Nb2Ti4Cu3 (P-3m1)

Nb2Ti4Cu3 was built from Nb2W4Mo3 (P-3m1) by replacing W by Ti, then replacing Mo by Cu.

Method
GPAW relaxed the cell in PBEsol, with GPAW's PBE PAW data sets, plane waves to 650 eV, Gaussian smearing of 0.1 eV. A copy was also relaxed with the machine-learned potential SevenNet-l3i5.

Computing times, on virtual CPUs of a shared AMD EPYC server
Method | k-points | One run
PBEsol (GPAW) | 8×8×4 | 3.2 min on 8 CPUs
r2SCAN (VASP) | 8×8×4 | not given
MS-PBEl (VASP) | 8×8×4 | not given
SevenNet-l3i5 | n/a | under 1 s on 1 CPU
One run is the wall time to compute the 9-atom cell from scratch, at fixed geometry with those k-points, plus any analysis of its bands, orbitals and charges, which differs between methods.

The density of states is a broadened average over interpolated bands, and can be 20% or more from the value at the Fermi level itself.

Properties
Method | Formation energy (eV/atom) | Volume per atom (Å³) | Density of states at E_F (states/eV per atom)
PBEsol | 0.052 | 14.82 | 0.91
SevenNet-l3i5 | 0.030 | 15.49 | n/a

It has no band gap in PBEsol, and the states at the Fermi level are mainly Ti d and Nb d.

Stability
At 0 K, SevenNet-l3i5 finds almost no stiffness against one strain. In PBEsol it is unstable against its elements.

Structure
The crystal is trigonal (P-3m1). Its primitive cell in JSON:
{"lattice_angstrom": [[4.3293, 0.0, 0.0], [-2.1647, 3.7493, 0.0], [0.0, 0.0, 8.2184]], "species": ["Nb", "Nb", "Cu", "Cu", "Cu", "Ti", "Ti", "Ti", "Ti"], "fractional": [[0.3333, 0.6667, 0.2299], [0.6667, 0.3333, 0.7701], [0.0, 0.0, 0.0], [0.3333, 0.6667, 0.5521], [0.6667, 0.3333, 0.4479], [0.0, 0.0, 0.3279], [0.0, 0.0, 0.6721], [0.3333, 0.6667, 0.8899], [0.6667, 0.3333, 0.1101]]}